Relaxed structures: Cd4S3Se

One point defect at a time was put into Cd4S3Se: S vacancy (site 3 of 3); S-on-Se antisite; H interstitial. The perfect cell has 32 atoms. Its lattice was held, and the atoms relaxed.

Cd4S3Se (P3m1), relaxed in PBEsol (VASP):
{"group": "P3m1", "cell": {"a": 4.174, "c": 13.622}, "sites": [["Cd", "1a", 0, 0, 0.0082], ["Cd", "1a", 0, 0, 0.4978], ["Cd", "1b", "1/3", "2/3", 0.7418], ["Cd", "1c", "2/3", "1/3", 0.2527], ["S", "1a", 0, 0, 0.3118], ["S", "1b", "1/3", "2/3", 0.5565], ["S", "1c", "2/3", "1/3", 0.0668], ["Se", "1a", 0, 0, 0.8145]]}

A neutral S vacancy (site 3 of 3) in Cd4S3Se (P3m1), 32-atom cell, relaxed in PBEsol (VASP):
31
Lattice="8.3471 0 0 -4.1735 7.2288 0 0 0 13.6222" pbc="T T T"
Se 2.033 3.603 2.549
Se 6.247 3.605 2.472
Se -0.035 7.186 2.549
Se 4.152 7.215 2.489
Cd 4.159 2.399 3.489
Cd -0.06 2.359 3.589
Cd -2.159 5.995 3.589
Cd 2.086 6.022 3.562
S 4.122 2.378 6.021
S -0.101 2.228 6.144
S -2.293 6.025 6.144
S 2.025 5.986 6.087
Cd 1.984 3.535 6.762
Cd -0.118 7.177 6.762
Cd 6.22 3.589 6.886
Cd 3.984 7.117 7.424
S 2.079 3.712 9.319
S 0.082 7.17 9.319
S 6.143 3.545 9.419
Cd 6.609 0.91 9.909
Cd 4.094 5.266 9.909
Cd -0.115 4.751 10.163
Cd 2.709 1.562 10.347
S 6.337 1.191 12.515
S 4.202 4.89 12.515
S 0.024 4.831 12.693
S 2.178 1.256 12.75
Cd 6.254 3.609 13.401
Cd 0.028 0.015 13.476
Cd 4.288 0.006 13.521
Cd 2.151 3.708 13.521

A neutral S-on-Se antisite in Cd4S3Se (P3m1), 32-atom cell, relaxed in PBEsol (VASP):
{"group": "P3m1", "cell": {"a": 8.347, "c": 13.622}, "sites": [["Cd", "1a", 0, 0, 0.5028], ["Cd", "1a", 0, 0, 0.9997], ["Cd", "1b", "1/3", "2/3", 0.747], ["Cd", "1c", "2/3", "1/3", 0.2572], ["Cd", "3d", 0.0004, 0.5002, 0.5012], ["Cd", "3d", 0.1624, 0.3248, 0.2557], ["Cd", "3d", 0.3329, 0.1665, 0.7483], ["Cd", "3d", 0.5002, 0.0003, 0.9919], ["S", "1a", 0, 0, 0.1871], ["S", "1a", 0, 0, 0.6885], ["S", "1b", "1/3", "2/3", 0.933], ["S", "1c", "2/3", "1/3", 0.4428], ["S", "3d", 0.1661, 0.3322, 0.4417], ["S", "3d", 0.3308, 0.1654, 0.9348], ["S", "3d", 0.5002, 0.0005, 0.6878], ["Se", "3d", 0.0013, 0.5006, 0.1857]]}

A neutral H interstitial in Cd4S3Se (P3m1), 32-atom cell, relaxed in PBEsol (VASP):
{"group": "P3m1", "cell": {"a": 8.347, "c": 13.622}, "sites": [["Cd", "1a", 0, 0, 0.6906], ["Cd", "1b", "1/3", "2/3", 0.2604], ["Cd", "1c", "2/3", "1/3", 0.5025], ["Cd", "1c", "2/3", "1/3", 0.9991], ["Cd", "3d", 0.1686, 0.3373, 0.5022], ["Cd", "3d", 0.1768, 0.3535, 0.9995], ["Cd", "3d", 0.3344, 0.1672, 0.2632], ["Cd", "3d", 0.5029, 0.0057, 0.7497], ["H", "1a", 0, 0, 0.8614], ["S", "1a", 0, 0, 0.9615], ["S", "1b", "1/3", "2/3", 0.4442], ["S", "1c", "2/3", "1/3", 0.6886], ["S", "3d", 0.1709, 0.3418, 0.6897], ["S", "3d", 0.3324, 0.1662, 0.4477], ["S", "3d", 0.5017, 0.0034, 0.9353], ["Se", "1c", "2/3", "1/3", 0.1907], ["Se", "3d", 0.1662, 0.3324, 0.1908]]}
